Relaxed structures: Te

In pure Te, one Te atom in 27 was replaced by Cl, Sb or Bi. All runs used one cell of 27 atoms, in which the atoms and the lattice relaxed.

Cl substituting for Te in Te (P3221), 1 in 27, relaxed in PBE+D3(BJ) (VASP):
27
Lattice="6.4028 -3.7051 -5.9723 0.0073 -7.3976 5.9723 -6.451 -3.7245 -6.0134" pbc="T T T"
Cl -0.438 -6.74 -9.99
Te 1.316 -7.466 -7.797
Te 1.455 -12.188 -6.018
Te -0.647 -8.488 -5.991
Te 3.567 -8.439 -5.96
Te -2.792 -4.757 -6.017
Te 1.49 -4.767 -5.981
Te -2.775 -10.078 -4.018
Te 1.465 -10.028 -4.018
Te -4.948 -6.313 -4.018
Te 3.627 -6.258 -3.962
Te -2.84 -2.59 -4.033
Te 1.506 -2.603 -3.977
Te -0.656 -6.303 -3.922
Te -0.926 -11.136 -2.028
Te 3.348 -11.096 -2.014
Te -3.101 -7.4 -2.013
Te 1.244 -7.396 -1.967
Te 5.479 -7.383 -1.978
Te 3.381 -3.674 -1.977
Te -0.921 -3.629 -2.035
Te -0.639 -1.192 -0.198
Te -0.655 -8.493 -0.056
Te 3.669 -8.483 0.005
Te 1.521 -4.732 -0.01
Te -0.653 -6.301 1.899
Te 1.236 -7.401 3.968

Sb substituting for Te in Te (P3221), 1 in 27, relaxed in PBE+D3(BJ) (VASP):
27
Lattice="6.4735 -3.7596 -5.853 0.0192 -7.486 5.853 -6.559 -3.7868 -5.9324" pbc="T T T"
Sb -0.749 -6.37 -9.826
Te 1.171 -7.49 -7.92
Te -0.68 -8.59 -5.914
Te -2.85 -4.87 -5.913
Te 1.495 -4.884 -5.887
Te 1.379 -12.421 -5.801
Te 5.819 -4.806 -5.799
Te -2.867 -10.155 -3.973
Te -5 -6.459 -3.973
Te 1.507 -10.208 -3.923
Te 3.71 -6.471 -3.936
Te -0.657 -6.442 -3.943
Te -2.806 -2.735 -3.93
Te 1.532 -2.696 -3.943
Te 3.512 -3.692 -2.065
Te 3.42 -11.27 -1.979
Te -0.955 -11.229 -2.026
Te -3.134 -7.533 -2.023
Te 1.236 -7.493 -1.988
Te 5.58 -7.5 -1.953
Te -0.906 -3.816 -1.986
Te -0.665 -8.59 -0.025
Te 3.667 -8.561 0.014
Te -2.778 -4.897 -0.027
Te 1.555 -4.826 0.01
Te -0.628 -6.425 1.931
Te 1.243 -7.48 3.901

Bi substituting for Te in Te (P3221), 1 in 27, relaxed in PBE+D3(BJ) (VASP):
27
Lattice="6.4822 -3.7602 -5.8668 0.0153 -7.4938 5.8668 -6.5785 -3.7981 -5.951" pbc="T T T"
Bi -0.772 -6.359 -9.853
Te 1.205 -7.526 -7.907
Te -0.68 -8.605 -5.934
Te -2.862 -4.877 -5.933
Te 1.503 -4.892 -5.904
Te 1.409 -12.416 -5.838
Te 5.828 -4.856 -5.848
Te -2.9 -10.14 -3.986
Te -5.026 -6.459 -3.986
Te -0.668 -6.447 -3.965
Te 1.523 -2.704 -3.953
Te 1.509 -10.214 -3.935
Te 3.716 -6.483 -3.948
Te -2.813 -2.75 -3.94
Te -3.128 -7.528 -2.06
Te 3.413 -11.292 -1.984
Te -0.981 -11.214 -2.031
Te 1.214 -7.497 -2.002
Te 5.583 -7.504 -1.955
Te -0.914 -3.855 -2.005
Te 3.478 -3.718 -2.05
Te -0.669 -8.584 -0.019
Te 3.649 -8.541 0.01
Te -2.759 -4.92 -0.016
Te 1.53 -4.839 0.039
Te -0.637 -6.429 1.944
Te 1.238 -7.498 3.912
